Relaxed structures: TiCl3

In a sheet of TiCl3, every Ti atom was replaced by Sc, Mn or Fe. Each began in the structure of TiCl3, and the atoms and the in-plane lattice relaxed within its symmetry.

A sheet of ScCl3, relaxed in PBE (VASP):
8
Lattice="6.4814 0 0 -3.2407 5.6131 0 0 0 15.9183" pbc="T T F"
Cl 2.383 0 6.528
Cl -1.191 2.064 6.528
Cl 2.049 3.549 6.528
Sc 3.241 1.871 7.959
Sc 0 3.742 7.959
Cl 4.098 0 9.39
Cl 1.191 2.064 9.39
Cl -2.049 3.549 9.39

A sheet of ScCl3, relaxed in LDA (SIESTA):
8
Lattice="6.1795 0 0 -3.0898 5.3516 0 0 0 15.9183" pbc="T T F"
Cl 2.169 0 6.558
Cl -1.085 1.878 6.558
Cl 2.005 3.473 6.558
Sc 3.09 1.784 7.959
Sc 0 3.568 7.959
Cl 4.01 0 9.36
Cl 1.085 1.878 9.36
Cl -2.005 3.473 9.36

A sheet of MnCl3, spin-polarized, unstable to distortion according to a learned potential, relaxed in PBE (VASP) (doubtful):
8
Lattice="6.2032 0 0 -3.1016 5.3721 0 0 0 15.8011" pbc="T T F"
Cl 2.298 0 6.541
Cl -1.149 1.99 6.541
Cl 1.952 3.382 6.541
Mn 3.102 1.791 7.901
Mn 0 3.581 7.901
Cl 3.905 0 9.26
Cl 1.149 1.99 9.26
Cl -1.952 3.382 9.26

A sheet of MnCl3, spin-polarized, unstable to distortion according to a learned potential, relaxed in LDA (SIESTA):
8
Lattice="5.8379 0 0 -2.9189 5.0557 0 0 0 15.8011" pbc="T T F"
Cl 2.026 0 6.56
Cl -1.013 1.755 6.56
Cl 1.906 3.301 6.56
Mn 2.919 1.685 7.901
Mn 0 3.37 7.901
Cl 3.812 0 9.241
Cl 1.013 1.755 9.241
Cl -1.906 3.301 9.241

A sheet of FeCl3, spin-polarized, not the ground state, relaxed in LDA (SIESTA):
8
Lattice="5.8051 0 0 -2.9025 5.0273 0 0 0 15.8011" pbc="T T F"
Cl 2.005 0 6.548
Cl -1.003 1.737 6.548
Cl 1.9 3.291 6.548
Fe 2.903 1.676 7.901
Fe 0 3.352 7.901
Cl 3.8 0 9.253
Cl 1.003 1.737 9.253
Cl -1.9 3.291 9.253

A sheet of MnCl3, held on the lattice of TiCl3, spin-polarized, relaxed in PBE (VASP):
8
Lattice="6.0968 0 0 -3.0484 5.28 0 0 0 15.8092" pbc="T T F"
Cl 2.223 0 6.535
Cl -1.111 1.925 6.535
Cl 1.937 3.355 6.535
Mn 3.048 1.76 7.905
Mn 0 3.52 7.905
Cl 3.874 0 9.275
Cl 1.111 1.925 9.275
Cl -1.937 3.355 9.275

A sheet of MnCl3, held on the lattice of TiCl3, spin-polarized, relaxed in LDA (SIESTA):
8
Lattice="5.7884 0 0 -2.8942 5.0129 0 0 0 15.8092" pbc="T T F"
Cl 1.991 0 6.559
Cl -0.995 1.724 6.559
Cl 1.899 3.289 6.559
Mn 2.894 1.671 7.905
Mn 0 3.342 7.905
Cl 3.797 0 9.25
Cl 0.995 1.724 9.25
Cl -1.899 3.289 9.25
